Orthorhombic CoRhAs2 from first principles

CoRhAs2 was modelled from CoRhAs2 (P21/m) by relaxing it anew from a structure of space group Pmc21.

How was it computed?
We optimised the atoms and lattice with plane-wave r2SCAN, keeping the symmetry. For comparison we relaxed it with the hybrid HSE06 and PBEsol.

Computing times, on virtual CPUs of a shared AMD EPYC server
Method | k-points | One run
r2SCAN | 11×6×7 | 2.5 min on 1 CPU
PBEsol | 11×6×7 | 93 s on 1 CPU
r2SCAN (second run) | 11×6×7 | 2 min on 1 CPU
HSE06 | 9×5×6 | 2.3 min on 6 CPUs
PBEsol+DMFT (w2dynamics) | 10×6×6 | not given
One run is the wall time to compute the 8-atom cell from scratch, at fixed geometry with those k-points, plus any analysis of its bands, orbitals and charges, which differs between methods. DMFT's k-points and times are for primitive cells, which can have fewer atoms, and one run covers its bands and all the iterations of its loop.

The properties listed below are for a state with no moment on Co. HSE06 tends to make a metal's bands too wide and its moments too large, so a GGA is often nearer to measurement. The density of states is a broadened average over interpolated bands, and can be 20% or more from the value at the Fermi level itself.

Where are the atoms?
data_CoRhAs2
_symmetry_space_group_name_H-M 'Pmc21'
_symmetry_Int_Tables_number 26
_cell_length_a 3.511
_cell_length_b 5.958
_cell_length_c 5.493
_cell_angle_alpha 90
_cell_angle_beta 90
_cell_angle_gamma 90
loop_
_atom_site_label
_atom_site_fract_x
_atom_site_fract_y
_atom_site_fract_z
Co1 0 0.047 0.9977
As1 0 0.6805 0.1916
As2 0.5 0.1461 0.2955
Rh1 0.5 0.4404 0.0014

What is known of its stability?
At 0 K, PBEsol finds no imaginary vibration at the zone centre. In r2SCAN another structure, of space group P21/m, lies 4 meV/atom lower.

What does the calculation predict?
Formation energy (eV/atom): r2SCAN gives −0.350, HSE06 gives −0.396, PBEsol gives −0.423
Volume per atom (Å³): r2SCAN gives 14.37, HSE06 gives 14.05, PBEsol gives 14.08
Bulk modulus (GPa): r2SCAN gives 170, PBEsol gives 180
Density of states at E_F (states/eV per atom): r2SCAN gives 0.45, HSE06 gives 0.27, PBEsol gives 0.50
Shear modulus (GPa): r2SCAN gives 78, PBEsol gives 78
Debye temperature from elasticity (K): r2SCAN gives 402, PBEsol gives 402

It has no band gap in r2SCAN, and the states at the Fermi level are mainly Co d and Rh d. It has none in HSE06 either. Dynamical mean-field theory (PBEsol+DMFT in w2dynamics; U = 7.3 eV and J = 0.88 eV on Co d; U = 4.5 eV and J = 0.67 eV on Rh d; a static U of 2 eV on As p) describes the paramagnet at 600 K. Such results depend on U and J, and some true Mott insulators stay metals. The paramagnet is a Fermi liquid. It has a mass enhancement of 1.2 and no large unscreened d moment.